Relaxed structures: V3Sn

Biaxial strain was applied to V3Sn in the (111) plane. Positive strain is tensile. The atoms and the rest of the lattice relaxed, so that the only stress is the imposed one.

V3Sn (Pm-3n), relaxed in HSE12s:
{"group": "Pm-3n", "cell": {"a": 4.901}, "sites": [["Sn", "2a", 0, 0, 0], ["V", "6c", 0, 0.5, 0.25]]}

V3Sn (Pm-3n), -0.5% biaxial strain in the (111) plane, relaxed in r2SCAN:
{"group": "R-3c", "cell": {"a": 6.945, "c": 8.618}, "sites": [["Sn", "6b", 0, 0, 0], ["V", "18e", 0, 0.2475, 0.75]]}

V3Sn (Pm-3n), -0.5% biaxial strain in the (111) plane, relaxed in PBEsol:
{"group": "R-3c", "cell": {"a": 6.895, "c": 8.574}, "sites": [["Sn", "6b", 0, 0, 0], ["V", "18e", 0, 0.2464, 0.75]]}

V3Sn (Pm-3n), -0.5% biaxial strain in the (111) plane, relaxed in r2SCAN+SOC:
{"group": "R-3c", "cell": {"a": 6.944, "c": 8.619}, "sites": [["Sn", "6b", 0, 0, 0], ["V", "18e", 0, 0.2474, 0.75]]}

V3Sn (Pm-3n), -0.5% biaxial strain in the (111) plane, relaxed in HSE06:
{"group": "R-3c", "cell": {"a": 6.91, "c": 8.588}, "sites": [["Sn", "6b", 0, 0, 0], ["V", "18e", 0, 0.247, 0.75]]}

V3Sn (Pm-3n), -0.5% biaxial strain in the (111) plane, relaxed in HSE12s:
{"group": "R-3c", "cell": {"a": 6.897, "c": 8.578}, "sites": [["Sn", "6b", 0, 0, 0], ["V", "18e", 0, 0.2472, 0.75]]}

V3Sn (Pm-3n), -1% biaxial strain in the (111) plane, relaxed in r2SCAN:
{"group": "R-3c", "cell": {"a": 6.91, "c": 8.689}, "sites": [["Sn", "6b", 0, 0, 0], ["V", "18e", 0, 0.2451, 0.75]]}

V3Sn (Pm-3n), -1% biaxial strain in the (111) plane, relaxed in PBEsol:
{"group": "R-3c", "cell": {"a": 6.861, "c": 8.647}, "sites": [["Sn", "6b", 0, 0, 0], ["V", "18e", 0, 0.2438, 0.75]]}

V3Sn (Pm-3n), -1% biaxial strain in the (111) plane, relaxed in r2SCAN+SOC:
{"group": "R-3c", "cell": {"a": 6.909, "c": 8.69}, "sites": [["Sn", "6b", 0, 0, 0], ["V", "18e", 0, 0.245, 0.75]]}

V3Sn (Pm-3n), -1% biaxial strain in the (111) plane, relaxed in HSE06:
{"group": "R-3c", "cell": {"a": 6.875, "c": 8.652}, "sites": [["Sn", "6b", 0, 0, 0], ["V", "18e", 0, 0.2451, 0.75]]}

V3Sn (Pm-3n), -1% biaxial strain in the (111) plane, relaxed in HSE12s:
{"group": "R-3c", "cell": {"a": 6.862, "c": 8.652}, "sites": [["Sn", "6b", 0, 0, 0], ["V", "18e", 0, 0.245, 0.75]]}

V3Sn (Pm-3n), -1.5% biaxial strain in the (111) plane, relaxed in r2SCAN:
{"group": "R-3c", "cell": {"a": 6.875, "c": 8.759}, "sites": [["Sn", "6b", 0, 0, 0], ["V", "18e", 0, 0.2427, 0.75]]}

V3Sn (Pm-3n), -1.5% biaxial strain in the (111) plane, relaxed in PBEsol:
{"group": "R-3c", "cell": {"a": 6.826, "c": 8.711}, "sites": [["Sn", "6b", 0, 0, 0], ["V", "18e", 0, 0.2418, 0.75]]}

V3Sn (Pm-3n), -1.5% biaxial strain in the (111) plane, relaxed in r2SCAN+SOC:
{"group": "R-3c", "cell": {"a": 6.874, "c": 8.758}, "sites": [["Sn", "6b", 0, 0, 0], ["V", "18e", 0, 0.2428, 0.75]]}

V3Sn (Pm-3n), -1.5% biaxial strain in the (111) plane, relaxed in HSE06:
{"group": "R-3c", "cell": {"a": 6.84, "c": 8.712}, "sites": [["Sn", "6b", 0, 0, 0], ["V", "18e", 0, 0.2435, 0.75]]}

V3Sn (Pm-3n), -1.5% biaxial strain in the (111) plane, relaxed in HSE12s:
{"group": "R-3c", "cell": {"a": 6.827, "c": 8.722}, "sites": [["Sn", "6b", 0, 0, 0], ["V", "18e", 0, 0.2432, 0.75]]}

V3Sn (Pm-3n), -1.5% biaxial strain in the (111) plane, other dimensions held, relaxed in r2SCAN:
{"group": "R-3c", "cell": {"a": 6.875, "c": 8.548}, "sites": [["Sn", "6b", 0, 0, 0], ["V", "18e", 0, 0.2472, 0.75]]}

V3Sn (Pm-3n), -1.5% biaxial strain in the (111) plane, other dimensions held, relaxed in PBEsol:
{"group": "R-3c", "cell": {"a": 6.826, "c": 8.488}, "sites": [["Sn", "6b", 0, 0, 0], ["V", "18e", 0, 0.2465, 0.75]]}

V3Sn (Pm-3n), -1.5% biaxial strain in the (111) plane, other dimensions held, relaxed in r2SCAN+SOC:
{"group": "R-3c", "cell": {"a": 6.874, "c": 8.547}, "sites": [["Sn", "6b", 0, 0, 0], ["V", "18e", 0, 0.2471, 0.75]]}

V3Sn (Pm-3n), -1.5% biaxial strain in the (111) plane, other dimensions held, relaxed in HSE06:
{"group": "R-3c", "cell": {"a": 6.84, "c": 8.505}, "sites": [["Sn", "6b", 0, 0, 0], ["V", "18e", 0, 0.2469, 0.75]]}

V3Sn (Pm-3n), -1.5% biaxial strain in the (111) plane, other dimensions held, relaxed in HSE12s:
{"group": "R-3c", "cell": {"a": 6.827, "c": 8.489}, "sites": [["Sn", "6b", 0, 0, 0], ["V", "18e", 0, 0.2472, 0.75]]}
